Relaxed structures: Ba2CdWO6

Hydrostatic pressure was applied to Ba2CdWO6. The atoms and the lattice relaxed at each pressure.

Ba2CdWO6 (Fm-3m), relaxed in LDA (ABINIT):
{"group": "Fm-3m", "cell": {"a": 8.235}, "sites": [["Ba", "8c", 0.25, 0.25, 0.25], ["Cd", "4a", 0, 0, 0], ["O", "24e", 0, 0, 0.269], ["W", "4b", 0, 0, 0.5]]}

Ba2CdWO6 (Fm-3m), at 3 GPa, relaxed in PBEsol (VASP):
{"group": "Fm-3m", "cell": {"a": 8.275}, "sites": [["Ba", "8c", 0.25, 0.25, 0.25], ["Cd", "4a", 0, 0, 0], ["O", "24e", 0, 0, 0.2686], ["W", "4b", 0, 0, 0.5]]}

Ba2CdWO6 (Fm-3m), at 6 GPa, relaxed in PBEsol (VASP):
{"group": "Fm-3m", "cell": {"a": 8.223}, "sites": [["Ba", "8c", 0.25, 0.25, 0.25], ["Cd", "4a", 0, 0, 0], ["O", "24e", 0, 0, 0.2679], ["W", "4b", 0, 0, 0.5]]}

Ba2CdWO6 (Fm-3m), at 12 GPa, relaxed in PBEsol (VASP):
{"group": "Fm-3m", "cell": {"a": 8.131}, "sites": [["Ba", "8c", 0.25, 0.25, 0.25], ["Cd", "4a", 0, 0, 0], ["O", "24e", 0, 0, 0.2667], ["W", "4b", 0, 0, 0.5]]}

Ba2CdWO6 (Fm-3m), at 12 GPa, relaxed in LDA (ABINIT):
{"group": "Fm-3m", "cell": {"a": 8.05}, "sites": [["Ba", "8c", 0.25, 0.25, 0.25], ["Cd", "4a", 0, 0, 0], ["O", "24e", 0, 0, 0.2666], ["W", "4b", 0, 0, 0.5]]}
